Relaxed structures: Ru3CuAl6

One point defect at a time was put into Ru3CuAl6: Al vacancy (site 2 of 6); Al vacancy (site 3 of 6); Al-on-Ru antisite (next to 9 Al, 4 Cu and 1 Ru). The perfect cell has 30 atoms. Its lattice was held, and the atoms relaxed.

Ru3CuAl6 (Amm2), relaxed in PBEsol:
{"group": "Amm2", "cell": {"a": 4.341, "b": 4.341, "c": 14.332}, "sites": [["Al", "2a", 0, 0, 0.1948], ["Al", "2a", 0, 0, 0.8054], ["Al", "2a", 0, 0, 0.9969], ["Al", "2b", 0.5, 0, 0.3105], ["Al", "2b", 0.5, 0, 0.4981], ["Al", "2b", 0.5, 0, 0.6944], ["Cu", "2b", 0.5, 0, 0.1013], ["Ru", "2a", 0, 0, 0.3966], ["Ru", "2a", 0, 0, 0.6053], ["Ru", "2b", 0.5, 0, 0.8968]]}

Ru3CuAl6 (Amm2), relaxed in r2SCAN+rVV10:
{"group": "Amm2", "cell": {"a": 4.332, "b": 4.333, "c": 14.353}, "sites": [["Al", "2a", 0, 0, 0.195], ["Al", "2a", 0, 0, 0.8053], ["Al", "2a", 0, 0, 0.9969], ["Al", "2b", 0.5, 0, 0.3104], ["Al", "2b", 0.5, 0, 0.498], ["Al", "2b", 0.5, 0, 0.6946], ["Cu", "2b", 0.5, 0, 0.1012], ["Ru", "2a", 0, 0, 0.3965], ["Ru", "2a", 0, 0, 0.6055], ["Ru", "2b", 0.5, 0, 0.8967]]}

A neutral Al vacancy (site 2 of 6) in Ru3CuAl6 (Amm2), 30-atom cell, relaxed in r2SCAN:
29
Lattice="4.3406 4.3419 0 4.3406 -2.171 -7.1905 -4.3406 2.171 -7.1905" pbc="T T T"
Al 2.17 2.171 -11.607
Al 0.014 2.03 -10.027
Al 4.326 2.312 -10.027
Al 2.029 0.016 -9.942
Al 2.312 4.326 -9.942
Ru 4.32 0.014 -8.753
Ru 0.02 4.328 -8.753
Ru -2.157 2.162 -8.707
Ru 2.17 2.171 -8.66
Ru 6.497 2.18 -8.707
Ru 0 0 -8.467
Al 2.226 -0.01 -7.211
Al 4.355 2.089 -7.203
Al -0.015 2.253 -7.203
Al 2.115 4.352 -7.211
Ru 4.351 -0.003 -5.69
Cu -2.279 2.186 -5.707
Cu 2.17 2.171 -5.695
Cu 6.619 2.156 -5.707
Ru -0.011 4.345 -5.69
Ru 0 0 -5.605
Al 2.192 -0.019 -4.4
Al 4.406 2.13 -4.358
Al -0.065 2.211 -4.358
Al 2.149 4.361 -4.4
Al 0 0 -2.834
Al 2.17 2.171 -2.75
Al 0 0 -0.075
Al 2.17 2.171 -0.068

A neutral Al vacancy (site 2 of 6) in Ru3CuAl6 (Amm2), 30-atom cell, relaxed in PBEsol:
29
Lattice="4.3413 4.3412 0 4.3413 -2.1706 -7.1659 -4.3413 2.1706 -7.1659" pbc="T T T"
Al 2.171 2.171 -11.572
Al 0.015 2.023 -9.996
Al 4.326 2.318 -9.996
Al 2.024 0.017 -9.912
Al 2.318 4.324 -9.912
Ru 4.319 0.016 -8.725
Ru -2.156 2.16 -8.677
Ru 6.497 2.181 -8.677
Ru 0.022 4.326 -8.725
Ru 2.171 2.171 -8.628
Ru 0 0 -8.427
Al 2.227 -0.01 -7.184
Al 4.359 2.087 -7.175
Al -0.017 2.254 -7.175
Al 2.114 4.351 -7.184
Ru 4.353 -0.01 -5.674
Cu -2.296 2.186 -5.68
Cu 2.171 2.171 -5.672
Cu 6.637 2.155 -5.68
Ru -0.012 4.351 -5.674
Ru 0 0 -5.59
Al 2.193 -0.02 -4.387
Al 2.148 4.361 -4.387
Al 4.41 2.128 -4.346
Al -0.069 2.213 -4.346
Al 0 0 -2.825
Al 2.171 2.171 -2.743
Al 0 0 -0.07
Al 2.171 2.171 -0.067

A neutral Al vacancy (site 2 of 6) in Ru3CuAl6 (Amm2), 30-atom cell, relaxed in r2SCAN+rVV10:
29
Lattice="4.3322 4.3335 0 4.3322 -2.1667 -7.1764 -4.3322 2.1667 -7.1764" pbc="T T T"
Al 2.166 2.167 -11.583
Al 0.014 2.023 -10.009
Al 4.318 2.31 -10.009
Al 2.023 0.016 -9.926
Al 2.309 4.317 -9.926
Ru 4.312 0.014 -8.736
Ru -2.153 2.157 -8.688
Ru 6.485 2.176 -8.688
Ru 0.021 4.319 -8.736
Ru 2.166 2.167 -8.641
Ru 0 0 -8.45
Al 2.221 -0.01 -7.196
Al 4.347 2.084 -7.187
Al -0.015 2.249 -7.187
Al 2.111 4.343 -7.196
Ru 4.344 -0.01 -5.678
Cu -2.274 2.181 -5.696
Cu 2.166 2.167 -5.685
Cu 6.606 2.153 -5.696
Ru -0.011 4.343 -5.678
Ru 0 0 -5.597
Al 2.187 -0.018 -4.391
Al 4.396 2.125 -4.35
Al -0.064 2.209 -4.35
Al 2.145 4.351 -4.391
Al 0 0 -2.829
Al 2.166 2.167 -2.746
Al 0 0 -0.073
Al 2.166 2.167 -0.067

A neutral Al vacancy (site 3 of 6) in Ru3CuAl6 (Amm2), 30-atom cell, relaxed in r2SCAN:
29
Lattice="4.3406 4.3419 0 4.3406 -2.171 -7.1905 -4.3406 2.171 -7.1905" pbc="T T T"
Al 2.17 2.171 -14.376
Al 0 0 -11.592
Al 2.17 2.171 -11.586
Al 4.39 2.127 -10.039
Al -0.05 2.215 -10.039
Al 2.189 -0.022 -9.907
Al 2.152 4.364 -9.907
Ru 0 0 -8.755
Ru 4.339 -0.005 -8.661
Ru -2.183 2.172 -8.661
Ru 2.17 2.171 -8.74
Ru 6.524 2.169 -8.661
Ru 0.002 4.347 -8.661
Al 4.37 2.139 -7.304
Al -0.029 2.203 -7.304
Al 2.188 0.001 -7.246
Al 2.153 4.341 -7.246
Ru 0 0 -5.85
Cu 2.17 2.171 -5.769
Cu -2.153 2.141 -5.727
Cu 6.494 2.201 -5.727
Ru 4.264 0.078 -5.597
Ru 0.076 4.264 -5.597
Al 1.986 0.017 -4.297
Al 0.012 2 -4.305
Al 4.328 2.342 -4.305
Al 2.355 4.325 -4.297
Al 2.17 2.171 -2.654
Al 0 0 -0.105

A neutral Al vacancy (site 3 of 6) in Ru3CuAl6 (Amm2), 30-atom cell, relaxed in PBEsol:
29
Lattice="4.3413 4.3412 0 4.3413 -2.1706 -7.1659 -4.3413 2.1706 -7.1659" pbc="T T T"
Al 2.171 2.171 -14.322
Al 0 0 -11.562
Al 2.171 2.171 -11.553
Al 4.392 2.127 -10.006
Al -0.051 2.214 -10.006
Al 2.187 -0.022 -9.875
Al 2.154 4.363 -9.875
Ru 0 0 -8.724
Ru 2.171 2.171 -8.713
Ru 4.338 -0.008 -8.631
Ru -2.186 2.172 -8.629
Ru 6.528 2.169 -8.629
Ru 0.003 4.349 -8.631
Al 4.369 2.138 -7.275
Al -0.028 2.203 -7.275
Al 2.189 0.003 -7.219
Al 2.153 4.339 -7.219
Ru 0 0 -5.842
Cu -2.149 2.136 -5.708
Cu 2.171 2.171 -5.75
Cu 6.49 2.206 -5.708
Ru 4.255 0.089 -5.577
Ru 0.086 4.252 -5.577
Al 1.978 0.018 -4.28
Al 0.013 1.993 -4.288
Al 4.328 2.349 -4.288
Al 2.363 4.323 -4.28
Al 2.171 2.171 -2.642
Al 0 0 -0.105

A neutral Al vacancy (site 3 of 6) in Ru3CuAl6 (Amm2), 30-atom cell, relaxed in r2SCAN+rVV10:
29
Lattice="4.3322 4.3335 0 4.3322 -2.1667 -7.1764 -4.3322 2.1667 -7.1764" pbc="T T T"
Al 2.166 2.167 -14.347
Al 0 0 -11.569
Al 2.166 2.167 -11.564
Al 4.382 2.123 -10.019
Al -0.05 2.21 -10.019
Al 2.184 -0.021 -9.89
Al 2.149 4.354 -9.89
Ru 0 0 -8.737
Ru 2.166 2.167 -8.72
Ru 4.33 -0.007 -8.645
Ru -2.181 2.168 -8.645
Ru 6.513 2.165 -8.645
Ru 0.002 4.341 -8.645
Al 4.362 2.134 -7.288
Al -0.03 2.2 -7.288
Al 2.183 0.001 -7.231
Al 2.149 4.332 -7.231
Ru 0 0 -5.84
Cu 2.166 2.167 -5.758
Cu -2.149 2.136 -5.716
Cu 6.481 2.197 -5.716
Ru 4.256 0.078 -5.588
Ru 0.077 4.255 -5.588
Al 1.981 0.017 -4.287
Al 0.012 1.995 -4.296
Al 4.32 2.338 -4.296
Al 2.351 4.317 -4.287
Al 2.166 2.167 -2.652
Al 0 0 -0.1

A neutral Al-on-Ru antisite (next to 9 Al, 4 Cu and 1 Ru) in Ru3CuAl6 (Amm2), 30-atom cell, relaxed in r2SCAN:
30
Lattice="4.3406 4.3419 0 4.3406 -2.171 -7.1905 -4.3406 2.171 -7.1905" pbc="T T T"
Al 0 0 -11.652
Al 2.17 2.171 -11.591
Al 2.101 0.031 -9.889
Al 0.04 2.1 -9.95
Al 4.301 2.242 -9.95
Al 2.239 4.311 -9.889
Ru 4.352 -0.013 -8.763
Ru -0.011 4.355 -8.763
Ru -2.165 2.17 -8.728
Ru 6.506 2.172 -8.728
Ru 2.17 2.171 -8.603
Ru 0 0 -8.424
Al 2.313 -0.032 -7.228
Al 4.373 2.032 -7.245
Al -0.032 2.31 -7.245
Al 2.028 4.374 -7.228
Al 0 0 -5.758
Cu 6.529 2.13 -5.757
Cu -2.189 2.212 -5.757
Ru 4.357 -0.006 -5.684
Cu 2.17 2.171 -5.651
Ru -0.016 4.347 -5.684
Al 2.249 -0.065 -4.359
Al 2.092 4.407 -4.359
Al 4.404 2.093 -4.342
Al -0.063 2.249 -4.342
Al 0 0 -2.823
Al 2.17 2.171 -2.811
Al 0 0 -0.069
Al 2.17 2.171 -0.063

A neutral Al-on-Ru antisite (next to 9 Al, 4 Cu and 1 Ru) in Ru3CuAl6 (Amm2), 30-atom cell, relaxed in PBEsol:
30
Lattice="4.3413 4.3412 0 4.3413 -2.1706 -7.1659 -4.3413 2.1706 -7.1659" pbc="T T T"
Al 0 0 -11.619
Al 2.171 2.171 -11.551
Al 2.099 0.031 -9.853
Al 0.041 2.097 -9.912
Al 4.301 2.244 -9.912
Al 2.242 4.31 -9.853
Ru 4.353 -0.013 -8.734
Ru -2.165 2.17 -8.699
Ru 6.506 2.172 -8.699
Ru -0.012 4.354 -8.734
Ru 2.171 2.171 -8.57
Ru 0 0 -8.381
Al 2.316 -0.033 -7.2
Al 4.373 2.03 -7.217
Al -0.032 2.312 -7.217
Al 2.026 4.374 -7.2
Al 0 0 -5.736
Ru 4.365 -0.009 -5.67
Cu 6.531 2.124 -5.742
Cu -2.19 2.218 -5.742
Ru -0.023 4.351 -5.67
Cu 2.171 2.171 -5.63
Al 2.254 -0.068 -4.347
Al 4.406 2.089 -4.328
Al -0.065 2.252 -4.328
Al 2.087 4.409 -4.347
Al 0 0 -2.814
Al 2.171 2.171 -2.806
Al 0 0 -0.071
Al 2.171 2.171 -0.066

A neutral Al-on-Ru antisite (next to 9 Al, 4 Cu and 1 Ru) in Ru3CuAl6 (Amm2), 30-atom cell, relaxed in r2SCAN+rVV10:
30
Lattice="4.3322 4.3335 0 4.3322 -2.1667 -7.1764 -4.3322 2.1667 -7.1764" pbc="T T T"
Al 0 0 -11.625
Al 2.166 2.167 -11.567
Al 2.099 0.03 -9.871
Al 0.039 2.097 -9.932
Al 4.293 2.236 -9.932
Al 2.234 4.303 -9.871
Ru 4.344 -0.013 -8.744
Ru -2.161 2.166 -8.709
Ru 6.493 2.168 -8.709
Ru -0.012 4.346 -8.744
Ru 2.166 2.167 -8.585
Ru 0 0 -8.411
Al 2.306 -0.032 -7.213
Al 4.364 2.029 -7.23
Al -0.032 2.304 -7.23
Al 2.026 4.366 -7.213
Al 0 0 -5.748
Ru 4.348 -0.006 -5.673
Cu 6.518 2.125 -5.746
Cu -2.186 2.208 -5.746
Ru -0.016 4.339 -5.673
Cu 2.166 2.167 -5.643
Al 2.243 -0.065 -4.351
Al 2.089 4.398 -4.351
Al 4.395 2.091 -4.335
Al -0.062 2.243 -4.335
Al 0 0 -2.817
Al 2.166 2.167 -2.807
Al 0 0 -0.067
Al 2.166 2.167 -0.061
